Crystal record: CdZn3GeO6 (R3m)

CdZn3GeO6 was derived from CdZn3SnO6 (R3m; itself made from Zn3In2O6 by substitution) by replacing Sn by Ge.

We optimised the atoms and lattice with plane-wave r2SCAN in our DFT code, keeping the symmetry. For comparison we relaxed it with the hybrid HSE06 (our DFT code) and PBEsol (our DFT code).

Computing times, on virtual CPUs of a shared AMD EPYC server
Method | k-points | One run
r2SCAN (our DFT code) | 8×8×8 | 1.8 min on 1 CPU
PBEsol (our DFT code) | 8×8×8 | 62 s on 1 CPU
r2SCAN+D3(BJ) (our DFT code) | 8×8×8 | 59 s on 1 CPU
HSE06 (our DFT code) | 5×5×5 | 80 s on 2 CPUs
PBEsol0+SOC (our DFT code) | 5×5×5 | 2.5 min on 8 CPUs
One run is the wall time to compute the 11-atom cell from scratch, at fixed geometry with those k-points, plus any analysis of its bands, orbitals and charges, which differs between methods. Semilocal runs correct the energies, forces and stresses of HSE06 (our DFT code) and PBEsol0+SOC (our DFT code) for a coarse k-mesh, and a single run's time leaves them out.

A machine-learned potential finds that this structure, once disturbed, distorts and gains at least 60 meV per atom. The HSE06 k-mesh is coarse, which can put its gap about 0.05 eV off.

data_CdZn3GeO6
_symmetry_space_group_name_H-M 'R3m'
_symmetry_Int_Tables_number 160
_cell_length_a 3.258
_cell_length_b 3.258
_cell_length_c 42.432
_cell_angle_alpha 90
_cell_angle_beta 90
_cell_angle_gamma 120
loop_
_atom_site_label
_atom_site_fract_x
_atom_site_fract_y
_atom_site_fract_z
O1 0 0 0.0752
O2 0 0 0.9398
O3 0 0 0.8177
O4 0 0 0.2118
O5 0 0 0.6807
O6 0 0 0.3119
Zn1 0 0 0.7267
Zn2 0 0 0.258
Zn3 0 0 0.8635
Cd1 0 0 0.127
Ge1 0 0 0.9877

Property | Method and value
Band gap (eV) | r2SCAN gives 0.29, HSE06 gives 1.42, PBEsol gives 0.00
Formation energy (eV/atom) | r2SCAN gives −1.382, HSE06 gives −1.262, PBEsol gives −1.274
Volume per atom (Å³) | r2SCAN gives 11.82, HSE06 gives 11.85, PBEsol gives 11.82
Harmonic-mean electron mass (m_e) | HSE06 gives 0.212

The r2SCAN gap is so narrow that the bands may be crossed or inverted. The hybrid PBEsol0+SOC in our DFT code disagrees on the band gap, giving 2.10 eV. VdW-DF2 in the program VASP disagrees on the volume per atom, giving 13.17 Å³.

At 0 K, r2SCAN finds no imaginary vibration at the zone centre, though PBEsol finds it unstable against strain.